Relaxed structures: GeSiO4

In GeSiO4, a fraction x of the Si atoms was replaced by Sn. Every composition used one cell of 12 atoms with 2 of these sites, and the atoms and the lattice relaxed.

Ge2SnSiO8 (Pmmm), relaxed in PBEsol (VASP):
{"group": "Pmmm", "cell": {"a": 2.923, "b": 6.271, "c": 6.377}, "sites": [["Ge", "1a", 0, 0, 0], ["Ge", "1f", 0.5, 0.5, 0], ["O", "2m", 0, 0.3067, 0], ["O", "2n", 0, 0.2194, 0.5], ["O", "2s", 0.5, 0, 0.1838], ["O", "2t", 0.5, 0.5, 0.3154], ["Si", "1g", 0, 0.5, 0.5], ["Sn", "1d", 0.5, 0, 0.5]]}
